Relaxed structures: Hf4CN2

One point defect at a time was put into Hf4CN2: N vacancy (site 1 of 2); Hf vacancy (5-fold site). The perfect cell has 35 atoms. Its lattice was held, and the atoms relaxed.

A neutral N vacancy (site 1 of 2) in Hf4CN2 (I-4m2), 35-atom cell, relaxed in r2SCAN:
{"group": "I-4", "cell": {"a": 10.17, "c": 9.174}, "sites": [["C", "2b", 0, 0, 0.5], ["C", "8g", 0.0986, 0.7003, 0.9998], ["Hf", "4e", 0, 0, 0.2566], ["Hf", "4f", 0, 0.5, 0.5101], ["Hf", "8g", 0.094, 0.7039, 0.752], ["Hf", "8g", 0.1005, 0.2015, 0.4894], ["Hf", "8g", 0.1022, 0.7053, 0.2473], ["Hf", "8g", 0.1027, 0.2047, 0.0128], ["N", "2d", 0, 0.5, 0.75], ["N", "8g", 0.0993, 0.1996, 0.2515], ["N", "8g", 0.1003, 0.6997, 0.4994]]}

A neutral N vacancy (site 1 of 2) in Hf4CN2 (I-4m2), 35-atom cell, relaxed in PBE:
{"group": "I-4", "cell": {"a": 10.214, "c": 9.209}, "sites": [["C", "2b", 0, 0, 0.5], ["C", "8g", 0.0987, 0.7006, 0.9997], ["Hf", "4e", 0, 0, 0.2565], ["Hf", "4f", 0, 0.5, 0.5103], ["Hf", "8g", 0.095, 0.7034, 0.7521], ["Hf", "8g", 0.1003, 0.2016, 0.4894], ["Hf", "8g", 0.1015, 0.7042, 0.2473], ["Hf", "8g", 0.1028, 0.2051, 0.0128], ["N", "2d", 0, 0.5, 0.75], ["N", "8g", 0.0994, 0.1996, 0.2513], ["N", "8g", 0.1007, 0.6999, 0.4996]]}

A neutral Hf vacancy (5-fold site) in Hf4CN2 (I-4m2), 35-atom cell, relaxed in r2SCAN:
34
Lattice="2.2742 6.8225 -4.5872 6.8225 -2.2742 -4.5872 -6.8225 2.2742 -4.5872" pbc="T T T"
C 2.273 4.479 -11.519
N -0.137 6.825 -11.53
N 2.268 2.27 -9.169
Hf 4.548 2.274 -9.171
Hf -2.274 4.548 -9.16
Hf 2.29 4.619 -9.228
N -2.284 6.834 -9.163
Hf 0.068 6.806 -9.226
Hf 0.017 2.286 -9.136
Hf 6.812 4.56 -9.139
Hf -2.25 2.223 -6.973
Hf 2.249 2.224 -6.974
Hf 6.847 2.324 -6.974
Hf -2.298 6.874 -6.973
N 2.412 -0.002 -6.943
C 0.001 2.343 -6.931
C 4.548 2.274 -6.892
N -2.274 4.548 -6.896
N 2.251 4.561 -6.895
C 0.006 6.831 -6.898
Hf 4.601 0.004 -6.752
Hf -4.552 4.521 -6.761
Hf 4.495 4.545 -6.752
Hf 0.004 4.575 -6.761
Hf 2.206 0.017 -4.638
N 4.558 -0.012 -4.576
Hf -0.015 2.203 -4.641
Hf -4.537 2.263 -4.551
N 0.006 4.552 -4.581
N 0 0 -4.471
Hf 2.257 4.536 -4.549
Hf 0 0 -2.315
C 2.268 -0.009 -2.31
N 0.023 2.262 -2.308

A neutral Hf vacancy (5-fold site) in Hf4CN2 (I-4m2), 35-atom cell, relaxed in PBE:
34
Lattice="2.2839 6.8518 -4.6044 6.8518 -2.2839 -4.6044 -6.8518 2.2839 -4.6044" pbc="T T T"
C 2.283 4.505 -11.556
N -0.128 6.854 -11.565
Hf 2.294 4.636 -9.263
Hf 0.065 6.841 -9.258
Hf 0.016 2.296 -9.172
N 2.28 2.28 -9.204
Hf 4.568 2.284 -9.205
Hf -2.284 4.568 -9.195
Hf 6.847 4.58 -9.171
N -2.293 6.861 -9.2
N 2.412 -0.002 -6.961
Hf -2.26 2.233 -7.003
Hf 2.259 2.235 -7.004
C 0.001 2.347 -6.951
Hf 6.877 2.333 -7.004
Hf -2.308 6.903 -7.003
C 4.568 2.284 -6.915
N -2.284 4.568 -6.918
N 2.261 4.581 -6.92
C 0.007 6.861 -6.923
Hf 4.621 0.003 -6.779
Hf -4.571 4.541 -6.789
Hf 0.003 4.595 -6.789
Hf 4.515 4.565 -6.779
Hf 2.219 0.011 -4.653
Hf -0.01 2.216 -4.659
N 4.577 -0.009 -4.595
Hf -4.563 2.272 -4.567
N 0.004 4.572 -4.6
Hf 2.268 4.556 -4.567
N 0 0 -4.496
Hf 0 0 -2.33
C 2.277 -0.009 -2.318
N 0.022 2.271 -2.316
